Relaxed structures: MgHfPd2

In MgHfPd2, every Mg atom was replaced by Al, Sr or Ag. Each began in the structure of MgHfPd2, and the atoms and the lattice relaxed within its symmetry.

MgHfPd2 (P4/mmm), relaxed in rVV10 (VASP):
{"group": "P4/mmm", "cell": {"a": 3.315, "c": 6.531}, "sites": [["Hf", "1b", 0, 0, 0.5], ["Mg", "1a", 0, 0, 0], ["Pd", "2h", 0.5, 0.5, 0.2546]]}

MgHfPd2 (P4/mmm), relaxed in r2SCAN (our DFT code):
{"group": "P4/mmm", "cell": {"a": 3.276, "c": 6.475}, "sites": [["Hf", "1b", 0, 0, 0.5], ["Mg", "1a", 0, 0, 0], ["Pd", "2h", 0.5, 0.5, 0.2577]]}

MgHfPd2 (P4/mmm), relaxed in OFR2 (VASP):
{"group": "P4/mmm", "cell": {"a": 3.253, "c": 6.426}, "sites": [["Hf", "1b", 0, 0, 0.5], ["Mg", "1a", 0, 0, 0], ["Pd", "2h", 0.5, 0.5, 0.2581]]}

MgHfPd2 (P4/mmm), relaxed in HSE06 (our DFT code):
{"group": "P4/mmm", "cell": {"a": 3.276, "c": 6.537}, "sites": [["Hf", "1b", 0, 0, 0.5], ["Mg", "1a", 0, 0, 0], ["Pd", "2h", 0.5, 0.5, 0.2584]]}

MgHfPd2 (P4/mmm), relaxed in HSEsol (our DFT code):
{"group": "P4/mmm", "cell": {"a": 3.247, "c": 6.481}, "sites": [["Hf", "1b", 0, 0, 0.5], ["Mg", "1a", 0, 0, 0], ["Pd", "2h", 0.5, 0.5, 0.2583]]}

AlHfPd2 (P4/mmm), relaxed in r2SCAN (our DFT code):
{"group": "P4/mmm", "cell": {"a": 3.011, "c": 7.023}, "sites": [["Al", "1a", 0, 0, 0], ["Hf", "1b", 0, 0, 0.5], ["Pd", "2h", 0.5, 0.5, 0.2168]]}

AlHfPd2 (P4/mmm), relaxed in HSE06 (our DFT code):
{"group": "P4/mmm", "cell": {"a": 3.073, "c": 6.831}, "sites": [["Al", "1a", 0, 0, 0], ["Hf", "1b", 0, 0, 0.5], ["Pd", "2h", 0.5, 0.5, 0.2194]]}

AlHfPd2 (P4/mmm), relaxed in HSEsol (our DFT code):
{"group": "P4/mmm", "cell": {"a": 3.033, "c": 6.823}, "sites": [["Al", "1a", 0, 0, 0], ["Hf", "1b", 0, 0, 0.5], ["Pd", "2h", 0.5, 0.5, 0.2189]]}

SrHfPd2 (P4/mmm), relaxed in rVV10 (VASP):
{"group": "P4/mmm", "cell": {"a": 3.453, "c": 7.489}, "sites": [["Hf", "1b", 0, 0, 0.5], ["Pd", "2h", 0.5, 0.5, 0.3055], ["Sr", "1a", 0, 0, 0]]}

SrHfPd2 (P4/mmm), relaxed in OFR2 (VASP):
{"group": "P4/mmm", "cell": {"a": 3.385, "c": 7.405}, "sites": [["Hf", "1b", 0, 0, 0.5], ["Pd", "2h", 0.5, 0.5, 0.3094], ["Sr", "1a", 0, 0, 0]]}

SrHfPd2 (P4/mmm), relaxed in HSE06 (our DFT code):
{"group": "P4/mmm", "cell": {"a": 3.427, "c": 7.493}, "sites": [["Hf", "1b", 0, 0, 0.5], ["Pd", "2h", 0.5, 0.5, 0.3096], ["Sr", "1a", 0, 0, 0]]}

SrHfPd2 (P4/mmm), relaxed in HSEsol (our DFT code):
{"group": "P4/mmm", "cell": {"a": 3.387, "c": 7.418}, "sites": [["Hf", "1b", 0, 0, 0.5], ["Pd", "2h", 0.5, 0.5, 0.3089], ["Sr", "1a", 0, 0, 0]]}

AgHfPd2 (P4/mmm), relaxed in HSEsol (our DFT code):
{"group": "P4/mmm", "cell": {"a": 3.391, "c": 5.717}, "sites": [["Ag", "1a", 0, 0, 0], ["Hf", "1b", 0, 0, 0.5], ["Pd", "2h", 0.5, 0.5, 0.2522]]}

AlHfPd2 (P4/mmm), held on the lattice of MgHfPd2, relaxed in PBEsol (our DFT code):
{"group": "P4/mmm", "cell": {"a": 3.259, "c": 6.437}, "sites": [["Al", "1a", 0, 0, 0], ["Hf", "1b", 0, 0, 0.5], ["Pd", "2h", 0.5, 0.5, 0.2324]]}

AlHfPd2 (P4/mmm), held on the lattice of MgHfPd2, relaxed in r2SCAN (our DFT code):
{"group": "P4/mmm", "cell": {"a": 3.276, "c": 6.474}, "sites": [["Al", "1a", 0, 0, 0], ["Hf", "1b", 0, 0, 0.5], ["Pd", "2h", 0.5, 0.5, 0.2348]]}

AlHfPd2 (P4/mmm), held on the lattice of MgHfPd2, relaxed in HSE06 (our DFT code):
{"group": "P4/mmm", "cell": {"a": 3.276, "c": 6.538}, "sites": [["Al", "1a", 0, 0, 0], ["Hf", "1b", 0, 0, 0.5], ["Pd", "2h", 0.5, 0.5, 0.235]]}

AlHfPd2 (P4/mmm), held on the lattice of MgHfPd2, relaxed in HSEsol (our DFT code):
{"group": "P4/mmm", "cell": {"a": 3.247, "c": 6.48}, "sites": [["Al", "1a", 0, 0, 0], ["Hf", "1b", 0, 0, 0.5], ["Pd", "2h", 0.5, 0.5, 0.2337]]}
